KAgZn3S2O2 (Cm)

KAgZn3S2O2 was modelled from KLiZn3O4 (Cm) by replacing Li by Ag, then replacing 50% of the O by S in an ordered pattern.

How was it computed?
The geometry is from HSE06 (our DFT code, 420 eV cutoff) under symmetry constraints. Single-point runs followed with G0W0@PBE (VASP).

Computing times, on virtual CPUs of a shared AMD EPYC server
Method | k-points | One run
HSE06 (our DFT code) | 5×5×5 | 1.9 min on 2 CPUs
r2SCAN (our DFT code) | 8×8×8 | 3.8 min on 1 CPU
r2SCAN+rVV10 (our DFT code) | 8×8×8 | 2.1 min on 1 CPU
MN12-SX (VASP) | 4×4×4 | not given
G0W0@PBE (VASP) | 3×3×3 | not given
One run is the wall time to compute the 9-atom cell from scratch, at fixed geometry with those k-points, plus any analysis of its bands, orbitals and charges, which differs between methods. Semilocal runs correct the energies, forces and stresses of HSE06 (our DFT code) for a coarse k-mesh, and a single run's time leaves them out.

A machine-learned potential finds that this structure, once disturbed, distorts and gains at least 32 meV per atom. The G0W0@PBE gap is rough, as its basis and k-mesh aren't fully converged. The formation energy's elemental references include the S8 molecule. The HSE06 k-mesh is coarse, which can put its gap about 0.05 eV off.

What does the calculation predict?
Property | Method and value
Band gap (eV) | HSE06 gives 2.09, G0W0@PBE gives 1.65
Formation energy (eV/atom) | HSE06 gives −0.944
Volume per atom (Å³) | HSE06 gives 17.24

SOGGA typically makes a semiconductor's gap 1.2 eV too narrow. SOGGA in the program VASP disagrees on the band gap, giving 0.74 eV. AM05 in the program VASP disagrees on the band gap, giving 0.85 eV.

What is known of its stability?
At 0 K, HSE06 finds no imaginary vibration at the zone centre, though PBEsol in our DFT code finds almost no stiffness against one strain.

Where are the atoms?
The crystal is monoclinic (Cm). Its primitive cell in JSON:
{"lattice_angstrom": [[0.0, 0.0, -3.8524], [-4.6831, 4.7793, 1.9262], [4.0789, 4.4369, 1.9262]], "species": ["Ag", "S", "S", "O", "O", "K", "Zn", "Zn", "Zn"], "fractional": [[0.1507, 0.5255, 0.7759], [0.2668, 0.8774, 0.6562], [0.4184, 0.5747, 0.262], [0.5816, 0.324, 0.8393], [0.7732, 0.1773, 0.3691], [0.0213, 0.0386, 0.004], [0.3891, 0.248, 0.5302], [0.6658, 0.8798, 0.4519], [0.7776, 0.4108, 0.1443]]}